Relaxed structures: InGaAlSb3

In strained InGaAlSb3, one In atom in 4 was replaced by Zn, Cd or Pb. All runs used one cell of 24 atoms, in which the atoms and the lattice normal to the strained plane relaxed.

InGaAlSb3 (P3m1), under +1% of biaxial strain in the (0001) plane (on the ordered crystal's own axes), relaxed in PBE (VASP):
{"group": "P3m1", "cell": {"a": 4.548, "c": 10.961}, "sites": [["Al", "1c", "2/3", "1/3", 0.3377], ["Ga", "1b", "1/3", "2/3", 0.66], ["In", "1a", 0, 0, 0.0005], ["Sb", "1a", 0, 0, 0.2623], ["Sb", "1b", "1/3", "2/3", 0.9054], ["Sb", "1c", "2/3", "1/3", 0.5841]]}

Zn substituting for In in InGaAlSb3 (P3m1), under +1% of biaxial strain in the (0001) plane (on the ordered crystal's own axes), 1 in 4, relaxed in PBE (VASP):
{"group": "P3m1", "cell": {"a": 9.096, "c": 10.885}, "sites": [["Al", "1b", "1/3", "2/3", 0.6612], ["Al", "3d", 0.3285, 0.1642, 0.6652], ["Ga", "1c", "2/3", "1/3", 0.3412], ["Ga", "3d", 0.1661, 0.3323, 0.3362], ["In", "3d", 0.0061, 0.503, 0.0013], ["Sb", "1a", 0, 0, 0.7505], ["Sb", "1b", "1/3", "2/3", 0.4124], ["Sb", "1c", "2/3", "1/3", 0.0945], ["Sb", "3d", 0.1573, 0.3146, 0.0906], ["Sb", "3d", 0.3323, 0.1661, 0.417], ["Sb", "3d", 0.5001, 0.0002, 0.738], ["Zn", "1a", 0, 0, 0.9952]]}

Cd substituting for In in InGaAlSb3 (P3m1), under +1% of biaxial strain in the (0001) plane (on the ordered crystal's own axes), 1 in 4, relaxed in PBE (VASP):
{"group": "P3m1", "cell": {"a": 9.096, "c": 10.984}, "sites": [["Al", "1b", "1/3", "2/3", 0.6643], ["Al", "3d", 0.3317, 0.1659, 0.6619], ["Cd", "1a", 0, 0, 0.9915], ["Ga", "1c", "2/3", "1/3", 0.3377], ["Ga", "3d", 0.1672, 0.3344, 0.3398], ["In", "3d", 0.004, 0.502, 0.0006], ["Sb", "1a", 0, 0, 0.7362], ["Sb", "1b", "1/3", "2/3", 0.4183], ["Sb", "1c", "2/3", "1/3", 0.093], ["Sb", "3d", 0.1637, 0.3275, 0.0962], ["Sb", "3d", 0.3345, 0.1673, 0.4156], ["Sb", "3d", 0.5003, 0.0005, 0.7389]]}

Pb substituting for In in InGaAlSb3 (P3m1), under +1% of biaxial strain in the (0001) plane (on the ordered crystal's own axes), 1 in 4, relaxed in PBE (VASP):
{"group": "P3m1", "cell": {"a": 9.096, "c": 11.056}, "sites": [["Al", "1b", "1/3", "2/3", 0.6625], ["Al", "3d", 0.3361, 0.168, 0.6591], ["Ga", "1c", "2/3", "1/3", 0.3406], ["Ga", "3d", 0.1672, 0.3344, 0.3442], ["In", "3d", 0.5019, 0.0037, 0.9969], ["Pb", "1a", 0, 0, 0.0002], ["Sb", "1a", 0, 0, 0.7274], ["Sb", "1b", "1/3", "2/3", 0.4184], ["Sb", "1c", "2/3", "1/3", 0.0964], ["Sb", "3d", 0.1728, 0.3457, 0.0996], ["Sb", "3d", 0.3343, 0.1672, 0.4146], ["Sb", "3d", 0.5, 0, 0.7371]]}
